Relaxed structures: CuAg7O4

One point defect at a time was put into CuAg7O4: Ag vacancy (site 3 of 3); Ag interstitial; Cu interstitial. The perfect cell has 24 atoms. Its lattice was held, and the atoms relaxed.

CuAg7O4 (R-3m), relaxed in PBEsol (VASP):
{"group": "R-3m", "cell": {"a": 6.918, "c": 14.403}, "sites": [["Ag", "3b", 0, 0, 0.5], ["Ag", "9d", 0, 0.5, 0.5], ["Ag", "9e", 0, 0.5, 0], ["Cu", "3a", 0, 0, 0], ["O", "6c", 0, 0, 0.1253], ["O", "6c", 0, 0, 0.3593]]}

A neutral Ag vacancy (site 3 of 3) in CuAg7O4 (R-3m), 24-atom cell, relaxed in PBEsol (VASP):
{"group": "R-3m", "cell": {"a": 6.918, "c": 28.806}, "sites": [["Ag", "3a", 0, 0, 0], ["Ag", "9d", 0, 0.5, 0.5], ["Ag", "9e", 0, 0.5, 0], ["Ag", "18h", 0.0079, 0.504, 0.2484], ["Cu", "6c", 0, 0, 0.2495], ["O", "6c", 0, 0, 0.0709], ["O", "6c", 0, 0, 0.1868], ["O", "6c", 0, 0, 0.312], ["O", "6c", 0, 0, 0.4375]]}

A neutral Ag interstitial in CuAg7O4 (R-3m), 24-atom cell, relaxed in PBEsol (VASP):
25
Lattice="0 4.8915 4.8915 -4.8915 0 4.8915 3.9132 -3.9132 8.8047" pbc="T T T"
O -0.319 0.116 4.5
Ag -1.455 1.292 5.781
Ag 0.861 -0.52 6.066
O -2.566 2.356 7.15
O 2.072 -1.158 7.635
Ag -1.787 -0.935 8.009
Ag 0.589 1.514 8.118
Ag -3.894 1.224 8.248
Ag -1.408 3.602 8.345
O -0.646 0.257 9.272
O -4.805 4.554 9.472
Ag 2.498 0.072 9.696
Ag 2.875 -3.128 9.853
Cu 0.342 -1.027 10.16
Ag -1.743 1.479 10.552
Cu -3.875 3.569 10.647
Ag -1.96 -2.425 11.006
O 1.701 -1.92 11.063
O -2.937 2.598 11.843
Ag 0.516 -3.038 12.418
Ag -0.662 -0.398 12.455
Ag 2.133 -0.285 12.602
Ag 0.577 2.057 12.639
O -0.832 1.606 14.324
Ag 0.418 0.044 15.009

A neutral Cu interstitial in CuAg7O4 (R-3m), 24-atom cell, relaxed in PBEsol (VASP):
25
Lattice="0 4.8915 4.8915 -4.8915 0 4.8915 3.9132 -3.9132 8.8047" pbc="T T T"
O -0.298 0.325 4.596
O -4.71 0.497 5.345
Ag 0.812 -1.192 5.431
Ag -1.322 1.357 6.031
O -2.435 2.479 7.333
Ag -1.738 -0.94 8.199
Ag 0.672 1.554 8.224
Ag -1.414 3.923 8.346
Ag -3.815 1.381 8.377
O -0.65 0.38 9.376
Ag 1.978 -2.895 10.021
Cu 2.796 -0.287 10.147
Ag -0.826 -2.753 10.301
Cu 0.398 -0.453 10.629
Ag -1.819 1.605 10.587
Cu -3.827 4.073 11.085
O 1.948 2.237 11.194
O 1.884 -1.059 11.595
O -2.945 2.721 11.919
Ag -2.07 -1.145 12.37
Ag 0.349 1.699 12.579
Ag 0.594 -2.592 12.699
Ag 3.002 0.118 12.95
O -1.282 0.4 13.53
Ag 0.515 -0.364 14.586
